Relaxed structures: Ba2AlTaO6

A uniaxial stress strained Ba2AlTaO6 along [001]. Positive strain is tensile. The atoms and the rest of the lattice relaxed, so that the only stress is the imposed one.

Ba2AlTaO6 (Fm-3m), relaxed in r2SCAN (VASP):
{"group": "Fm-3m", "cell": {"a": 7.975}, "sites": [["Al", "4a", 0, 0, 0], ["Ba", "8c", 0.25, 0.25, 0.25], ["O", "24e", 0, 0, 0.2476], ["Ta", "4b", 0, 0, 0.5]]}

Ba2AlTaO6 (Fm-3m), +0.5% uniaxial strain along [001], relaxed in r2SCAN (VASP):
{"group": "I4/mmm", "cell": {"a": 5.63, "c": 8.015}, "sites": [["Al", "2a", 0, 0, 0], ["Ba", "4d", 0, 0.5, 0.25], ["O", "4e", 0, 0, 0.2484], ["O", "8h", 0.2472, 0.2472, 0], ["Ta", "2b", 0, 0, 0.5]]}

Ba2AlTaO6 (Fm-3m), +0.5% uniaxial strain along [001], relaxed in PBEsol (VASP):
{"group": "I4/mmm", "cell": {"a": 5.606, "c": 7.98}, "sites": [["Al", "2a", 0, 0, 0], ["Ba", "4d", 0, 0.5, 0.25], ["O", "4e", 0, 0, 0.2482], ["O", "8h", 0.2471, 0.2471, 0], ["Ta", "2b", 0, 0, 0.5]]}

Ba2AlTaO6 (Fm-3m), +1% uniaxial strain along [001], relaxed in r2SCAN (VASP):
{"group": "I4/mmm", "cell": {"a": 5.621, "c": 8.055}, "sites": [["Al", "2a", 0, 0, 0], ["Ba", "4d", 0, 0.5, 0.25], ["O", "4e", 0, 0, 0.2493], ["O", "8h", 0.2469, 0.2469, 0], ["Ta", "2b", 0, 0, 0.5]]}

Ba2AlTaO6 (Fm-3m), +1% uniaxial strain along [001], relaxed in PBEsol (VASP):
{"group": "I4/mmm", "cell": {"a": 5.598, "c": 8.02}, "sites": [["Al", "2a", 0, 0, 0], ["Ba", "4d", 0, 0.5, 0.25], ["O", "4e", 0, 0, 0.249], ["O", "8h", 0.2468, 0.2468, 0], ["Ta", "2b", 0, 0, 0.5]]}

Ba2AlTaO6 (Fm-3m), +1.5% uniaxial strain along [001], relaxed in r2SCAN (VASP):
{"group": "I4/mmm", "cell": {"a": 5.613, "c": 8.095}, "sites": [["Al", "2a", 0, 0, 0], ["Ba", "4d", 0, 0.5, 0.25], ["O", "4e", 0, 0, 0.2502], ["O", "8h", 0.2466, 0.2466, 0], ["Ta", "2b", 0, 0, 0.5]]}

Ba2AlTaO6 (Fm-3m), +1.5% uniaxial strain along [001], relaxed in PBEsol (VASP):
{"group": "I4/mmm", "cell": {"a": 5.589, "c": 8.06}, "sites": [["Al", "2a", 0, 0, 0], ["Ba", "4d", 0, 0.5, 0.25], ["O", "4e", 0, 0, 0.2499], ["O", "8h", 0.2465, 0.2465, 0], ["Ta", "2b", 0, 0, 0.5]]}

Ba2AlTaO6 (Fm-3m), +1.5% uniaxial strain along [001], other dimensions held, relaxed in r2SCAN (VASP):
{"group": "I4/mmm", "cell": {"a": 5.639, "c": 8.095}, "sites": [["Al", "2a", 0, 0, 0], ["Ba", "4d", 0, 0.5, 0.25], ["O", "4e", 0, 0, 0.2499], ["O", "8h", 0.2471, 0.2471, 0], ["Ta", "2b", 0, 0, 0.5]]}

Ba2AlTaO6 (Fm-3m), +1.5% uniaxial strain along [001], other dimensions held, relaxed in PBEsol (VASP):
{"group": "I4/mmm", "cell": {"a": 5.615, "c": 8.06}, "sites": [["Al", "2a", 0, 0, 0], ["Ba", "4d", 0, 0.5, 0.25], ["O", "4e", 0, 0, 0.2497], ["O", "8h", 0.247, 0.247, 0], ["Ta", "2b", 0, 0, 0.5]]}
